Computed properties of Sr3Ca3Ga4As8 (C2)

Sr3Ca3Ga4As8 was built from Ca3Ga2P4 (C2/c) by replacing P by As, then replacing 50% of the Ca by Sr in an ordered pattern.

Our DFT code relaxed the cell in HSE06, with our DFT code's soft PAW datasets, plane waves to 420 eV, Gaussian smearing of 0.02 eV, and energies, forces and stresses corrected to twice the k-points along each axis by r2SCAN's change. A copy was also relaxed with r2SCAN (our DFT code).

Computing times, on virtual CPUs of a shared AMD EPYC server
Method | k-points | One run
HSE06 (our DFT code) | 3×3×3 | 1.8 min on 4 CPUs
r2SCAN (our DFT code) | 3×3×3 | 1.7 min on 2 CPUs
r2SCAN+D3(BJ) (our DFT code) | 3×3×3 | 79 s on 1 CPU
HISS (our DFT code) | 3×3×3 | 2.5 min on 4 CPUs
One run is the wall time to compute the 18-atom cell from scratch, at fixed geometry with those k-points, plus any analysis of its bands, orbitals and charges, which differs between methods. Semilocal runs correct the energies, forces and stresses of HSE06 (our DFT code) and HISS (our DFT code) for a coarse k-mesh, and a single run's time leaves them out.

The HSE06 k-mesh is coarse, which can put its gap about 0.05 eV off.

Method | Band gap (eV) | Formation energy (eV/atom) | Volume per atom (Å³)
HSE06 | 1.29 | −0.983 | 25.82
r2SCAN | 1.04 | −1.041 | 25.71

In HSE06 the gap is indirect. Local-orbital rev-vdW-DF2 in the program CP2K disagrees on the band gap, giving 0.49 eV. vdW-DF3-opt2 typically makes a semiconductor's gap 1.2 eV too narrow. VdW-DF3-opt2 in the program Quantum ESPRESSO disagrees on the band gap, giving 0.53 eV.

At 0 K, HSE06 finds no imaginary vibration at the zone centre. Its HSE06 energy of mixing from Ca3Ga2As4 and Sr3Ga2As4 in the C2/c structure is +6 meV/atom.

The crystal is monoclinic (C2). Its primitive cell in POSCAR format:
Sr3Ca3Ga4As8
1.0
6.6383 -5.1813 0.0112
6.6383 5.1813 0.0112
-0.1084 0 6.7554
As Ca Sr Ga
8 3 3 4
Direct
0.7884 0.4391 0.4733
0.2117 0.5581 0.515
0.5609 0.2116 0.0267
0.4419 0.7883 0.985
0.0732 0.2469 0.9404
0.9365 0.7642 0.0737
0.7531 0.9268 0.5596
0.2358 0.0635 0.4263
0.8983 0.1017 0.25
0.2486 0.5059 0.0343
0.4941 0.7514 0.4657
0.0986 0.9014 0.75
0.7497 0.4974 0.969
0.5026 0.2503 0.531
0.0829 0.3221 0.5881
0.9176 0.6719 0.4129
0.6779 0.9171 0.9119
0.3281 0.0824 0.0871